Relaxed structures: NaYC2O6

A uniaxial stress strained NaYC2O6 along [100]. Positive strain is tensile. Indices refer to the conventional cell of the ordered crystal (C2). The atoms and the rest of the lattice relaxed, so that the only stress is the imposed one.

NaYC2O6 (C2), -1.6% uniaxial strain along [100], relaxed in PBE (VASP):
{"group": "C2", "cell": {"a": 6.885, "b": 5.106, "c": 7.531, "beta": 110.75}, "sites": [["C", "4c", 0.0091, 0.0007, 0.7154], ["Na", "2a", 0, 0.5105, 0], ["O", "4c", 0.0451, 0.7551, 0.7459], ["O", "4c", 0.1334, 0.1837, 0.8053], ["O", "4c", 0.1606, 0.0799, 0.4244], ["Y", "2b", 0, 0.4507, 0.5]]}

NaYC2O6 (C2), -0.8% uniaxial strain along [100], relaxed in PBE (VASP):
{"group": "C2", "cell": {"a": 6.941, "b": 5.103, "c": 7.524, "beta": 111.11}, "sites": [["C", "4c", 0.0088, 0.0007, 0.7152], ["Na", "2a", 0, 0.5107, 0], ["O", "4c", 0.0445, 0.7548, 0.7456], ["O", "4c", 0.1338, 0.1833, 0.8049], ["O", "4c", 0.1611, 0.0805, 0.424], ["Y", "2b", 0, 0.4505, 0.5]]}

NaYC2O6 (C2), +0.8% uniaxial strain along [100], relaxed in PBE (VASP):
{"group": "C2", "cell": {"a": 7.053, "b": 5.097, "c": 7.509, "beta": 111.74}, "sites": [["C", "4c", 0.0077, 0.0008, 0.7149], ["Na", "2a", 0, 0.5111, 0], ["O", "4c", 0.0428, 0.7542, 0.7451], ["O", "4c", 0.1341, 0.1824, 0.8042], ["O", "4c", 0.1622, 0.082, 0.423], ["Y", "2b", 0, 0.45, 0.5]]}

NaYC2O6 (C2), +1.6% uniaxial strain along [100], relaxed in PBE (VASP):
{"group": "C2", "cell": {"a": 7.109, "b": 5.094, "c": 7.498, "beta": 111.98}, "sites": [["C", "4c", 0.0068, 0.0009, 0.7148], ["Na", "2a", 0, 0.511, 0], ["O", "4c", 0.0415, 0.7539, 0.7447], ["O", "4c", 0.1337, 0.1819, 0.8039], ["O", "4c", 0.1628, 0.083, 0.4223], ["Y", "2b", 0, 0.4496, 0.5]]}

NaYC2O6 (C2), +1.6% uniaxial strain along [100], other dimensions held, relaxed in PBE (VASP):
{"group": "C2", "cell": {"a": 7.109, "b": 5.1, "c": 7.533, "beta": 111.73}, "sites": [["C", "4c", 0.0061, 0.0007, 0.7138], ["Na", "2a", 0, 0.5126, 0], ["O", "4c", 0.0405, 0.7539, 0.7437], ["O", "4c", 0.1326, 0.1815, 0.8025], ["O", "4c", 0.1628, 0.0828, 0.4225], ["Y", "2b", 0, 0.4496, 0.5]]}
